Relaxed structures: C4H4N8

Hydrostatic pressure was applied to C4H4N8. The atoms and the lattice relaxed at each pressure.

C4H4N8 (P21/c), relaxed in r2SCAN+D3(BJ):
{"group": "P2_1/c", "cell": {"a": 7.417, "b": 5.254, "c": 9.263, "beta": 115.85}, "sites": [["C", "4e", 0.1579, 0.2262, 0.6543], ["C", "4e", 0.2802, 0.2163, 0.5791], ["H", "4e", 0.076, 0.077, 0.6794], ["H", "4e", 0.3277, 0.0652, 0.5256], ["N", "4e", 0.1492, 0.0276, 0.1998], ["N", "4e", 0.2588, 0.6165, 0.6574], ["N", "4e", 0.3394, 0.0375, 0.083], ["N", "4e", 0.4624, 0.5785, 0.5294]]}

C4H4N8 (P21/c), at 2 GPa, relaxed in r2SCAN+D3(BJ):
{"group": "P2_1/c", "cell": {"a": 7.291, "b": 5.088, "c": 8.96, "beta": 118.12}, "sites": [["C", "4e", 0.1547, 0.2177, 0.6551], ["C", "4e", 0.2779, 0.208, 0.5786], ["H", "4e", 0.0721, 0.0639, 0.6805], ["H", "4e", 0.3261, 0.0528, 0.5239], ["N", "4e", 0.1464, 0.0287, 0.2021], ["N", "4e", 0.2571, 0.6207, 0.6593], ["N", "4e", 0.3374, 0.0377, 0.083], ["N", "4e", 0.461, 0.5817, 0.5287]]}

C4H4N8 (P21/c), at 2 GPa, relaxed in rVV10:
{"group": "P2_1/c", "cell": {"a": 7.306, "b": 5.103, "c": 9.009, "beta": 118.21}, "sites": [["C", "4e", 0.1535, 0.2139, 0.656], ["C", "4e", 0.2767, 0.2054, 0.5791], ["H", "4e", 0.0707, 0.0592, 0.6814], ["H", "4e", 0.3245, 0.0498, 0.5239], ["N", "4e", 0.1447, 0.032, 0.2041], ["N", "4e", 0.2557, 0.6203, 0.6615], ["N", "4e", 0.3366, 0.0391, 0.0837], ["N", "4e", 0.461, 0.5823, 0.5293]]}

C4H4N8 (P21/c), at 4 GPa, relaxed in r2SCAN+D3(BJ):
{"group": "P2_1/c", "cell": {"a": 7.215, "b": 4.991, "c": 8.795, "beta": 119.41}, "sites": [["C", "4e", 0.153, 0.2141, 0.656], ["C", "4e", 0.2764, 0.2041, 0.5785], ["H", "4e", 0.0699, 0.0578, 0.6819], ["H", "4e", 0.325, 0.0464, 0.5231], ["N", "4e", 0.1454, 0.0277, 0.2039], ["N", "4e", 0.2567, 0.6246, 0.6608], ["N", "4e", 0.3363, 0.0369, 0.0831], ["N", "4e", 0.4603, 0.584, 0.5281]]}

C4H4N8 (P21/c), at 4 GPa, relaxed in rVV10:
{"group": "P2_1/c", "cell": {"a": 7.234, "b": 5.012, "c": 8.854, "beta": 119.48}, "sites": [["C", "4e", 0.152, 0.2107, 0.6567], ["C", "4e", 0.2755, 0.202, 0.579], ["H", "4e", 0.0688, 0.0538, 0.6825], ["H", "4e", 0.3236, 0.0441, 0.5231], ["N", "4e", 0.1439, 0.031, 0.2057], ["N", "4e", 0.2555, 0.6239, 0.6628], ["N", "4e", 0.3356, 0.0381, 0.0838], ["N", "4e", 0.4603, 0.5846, 0.5287]]}

C4H4N8 (P21/c), at 6 GPa, relaxed in r2SCAN+D3(BJ):
{"group": "P2_1/c", "cell": {"a": 7.161, "b": 4.92, "c": 8.673, "beta": 120.32}, "sites": [["C", "4e", 0.1519, 0.2115, 0.6567], ["C", "4e", 0.2756, 0.2015, 0.5784], ["H", "4e", 0.0686, 0.0534, 0.6831], ["H", "4e", 0.3248, 0.042, 0.5228], ["N", "4e", 0.1445, 0.0269, 0.2052], ["N", "4e", 0.2563, 0.6276, 0.6619], ["N", "4e", 0.3355, 0.036, 0.0832], ["N", "4e", 0.46, 0.5858, 0.5278]]}

C4H4N8 (P21/c), at 6 GPa, relaxed in rVV10:
{"group": "P2_1/c", "cell": {"a": 7.177, "b": 4.943, "c": 8.743, "beta": 120.38}, "sites": [["C", "4e", 0.151, 0.2078, 0.6573], ["C", "4e", 0.2748, 0.1992, 0.5789], ["H", "4e", 0.0677, 0.049, 0.6836], ["H", "4e", 0.3237, 0.0396, 0.5228], ["N", "4e", 0.1431, 0.0307, 0.2068], ["N", "4e", 0.2552, 0.6265, 0.6637], ["N", "4e", 0.3348, 0.0375, 0.0838], ["N", "4e", 0.4597, 0.5864, 0.5281]]}
